Relaxed structures: ScRhCuAl

In ScRhCuAl, one Rh atom in 8 was replaced by Mn, Ni or Pd. All runs used one cell of 32 atoms, in which the atoms and the lattice relaxed.

ScRhCuAl (F-43m), relaxed in HSE06:
{"group": "F-43m", "cell": {"a": 6.213}, "sites": [["Al", "4b", 0, 0, 0.5], ["Cu", "4c", 0.25, 0.25, 0.25], ["Rh", "4d", 0.25, 0.25, 0.75], ["Sc", "4a", 0, 0, 0]]}

ScRhCuAl (F-43m), relaxed in HSEsol:
{"group": "F-43m", "cell": {"a": 6.159}, "sites": [["Al", "4b", 0, 0, 0.5], ["Cu", "4c", 0.25, 0.25, 0.25], ["Rh", "4d", 0.25, 0.25, 0.75], ["Sc", "4a", 0, 0, 0]]}

Mn substituting for Rh in ScRhCuAl (F-43m), 1 in 8, spin-polarized, relaxed in r2SCAN:
{"group": "F-43m", "cell": {"a": 12.42}, "sites": [["Al", "16e", 0.1229, 0.1229, 0.8771], ["Al", "16e", 0.1253, 0.1253, 0.3747], ["Cu", "4a", 0, 0, 0], ["Cu", "4b", 0, 0, 0.5], ["Cu", "24g", 0.003, 0.25, 0.75], ["Mn", "4d", 0.25, 0.25, 0.75], ["Rh", "4c", 0.25, 0.25, 0.25], ["Rh", "24f", 0, 0, 0.2503], ["Sc", "16e", 0.123, 0.123, 0.623], ["Sc", "16e", 0.1256, 0.1256, 0.1256]]}

Mn substituting for Rh in ScRhCuAl (F-43m), 1 in 8, spin-polarized, relaxed in PBEsol:
{"group": "F-43m", "cell": {"a": 12.315}, "sites": [["Al", "16e", 0.1247, 0.1247, 0.3753], ["Al", "16e", 0.1259, 0.1259, 0.8741], ["Cu", "4a", 0, 0, 0], ["Cu", "4b", 0, 0, 0.5], ["Cu", "24g", 0.0009, 0.25, 0.75], ["Mn", "4d", 0.25, 0.25, 0.75], ["Rh", "4c", 0.25, 0.25, 0.25], ["Rh", "24f", 0, 0, 0.2503], ["Sc", "16e", 0.1249, 0.1249, 0.1249], ["Sc", "16e", 0.1259, 0.1259, 0.6259]]}

Ni substituting for Rh in ScRhCuAl (F-43m), 1 in 8, relaxed in r2SCAN:
{"group": "F-43m", "cell": {"a": 12.364}, "sites": [["Al", "16e", 0.1245, 0.1245, 0.3755], ["Al", "16e", 0.1262, 0.1262, 0.8738], ["Cu", "4a", 0, 0, 0], ["Cu", "4b", 0, 0, 0.5], ["Cu", "24g", 0.0013, 0.25, 0.25], ["Ni", "4d", 0.25, 0.25, 0.75], ["Rh", "4c", 0.25, 0.25, 0.25], ["Rh", "24f", 0, 0, 0.2503], ["Sc", "16e", 0.1247, 0.1247, 0.1247], ["Sc", "16e", 0.1268, 0.1268, 0.6268]]}

Ni substituting for Rh in ScRhCuAl (F-43m), 1 in 8, relaxed in PBEsol:
{"group": "F-43m", "cell": {"a": 12.302}, "sites": [["Al", "16e", 0.1245, 0.1245, 0.3755], ["Al", "16e", 0.1262, 0.1262, 0.8738], ["Cu", "4a", 0, 0, 0], ["Cu", "4b", 0, 0, 0.5], ["Cu", "24g", 0.0015, 0.25, 0.25], ["Ni", "4d", 0.25, 0.25, 0.75], ["Rh", "4c", 0.25, 0.25, 0.25], ["Rh", "24f", 0, 0, 0.2503], ["Sc", "16e", 0.1247, 0.1247, 0.1247], ["Sc", "16e", 0.1268, 0.1268, 0.6268]]}

Pd substituting for Rh in ScRhCuAl (F-43m), 1 in 8, relaxed in r2SCAN:
{"group": "F-43m", "cell": {"a": 12.409}, "sites": [["Al", "16e", 0.1239, 0.1239, 0.8761], ["Al", "16e", 0.1252, 0.1252, 0.3748], ["Cu", "4a", 0, 0, 0], ["Cu", "4b", 0, 0, 0.5], ["Cu", "24g", 0.0016, 0.25, 0.25], ["Pd", "4d", 0.25, 0.25, 0.75], ["Rh", "4c", 0.25, 0.25, 0.25], ["Rh", "24f", 0, 0, 0.25], ["Sc", "16e", 0.124, 0.124, 0.624], ["Sc", "16e", 0.1251, 0.1251, 0.1251]]}

Pd substituting for Rh in ScRhCuAl (F-43m), 1 in 8, relaxed in PBEsol:
{"group": "F-43m", "cell": {"a": 12.345}, "sites": [["Al", "16e", 0.124, 0.124, 0.876], ["Al", "16e", 0.1252, 0.1252, 0.3748], ["Cu", "4a", 0, 0, 0], ["Cu", "4b", 0, 0, 0.5], ["Cu", "24g", 0.0014, 0.25, 0.25], ["Pd", "4d", 0.25, 0.25, 0.75], ["Rh", "4c", 0.25, 0.25, 0.25], ["Rh", "24f", 0, 0, 0.25], ["Sc", "16e", 0.124, 0.124, 0.624], ["Sc", "16e", 0.1251, 0.1251, 0.1251]]}

Pd substituting for Rh in ScRhCuAl (F-43m), 1 in 8, relaxed in HSE06:
{"group": "F-43m", "cell": {"a": 12.446}, "sites": [["Al", "16e", 0.1237, 0.1237, 0.8763], ["Al", "16e", 0.1254, 0.1254, 0.3746], ["Cu", "4a", 0, 0, 0], ["Cu", "4b", 0, 0, 0.5], ["Cu", "24g", 0.0019, 0.25, 0.25], ["Pd", "4d", 0.25, 0.25, 0.75], ["Rh", "4c", 0.25, 0.25, 0.25], ["Rh", "24f", 0, 0, 0.25], ["Sc", "16e", 0.1237, 0.1237, 0.6237], ["Sc", "16e", 0.1251, 0.1251, 0.1251]]}

Pd substituting for Rh in ScRhCuAl (F-43m), 1 in 8, relaxed in HSEsol:
{"group": "F-43m", "cell": {"a": 12.337}, "sites": [["Al", "16e", 0.1238, 0.1238, 0.8762], ["Al", "16e", 0.1253, 0.1253, 0.3747], ["Cu", "4a", 0, 0, 0], ["Cu", "4b", 0, 0, 0.5], ["Cu", "24g", 0.002, 0.25, 0.25], ["Pd", "4d", 0.25, 0.25, 0.75], ["Rh", "4c", 0.25, 0.25, 0.25], ["Rh", "24f", 0, 0, 0.25], ["Sc", "16e", 0.1238, 0.1238, 0.6238], ["Sc", "16e", 0.125, 0.125, 0.125]]}
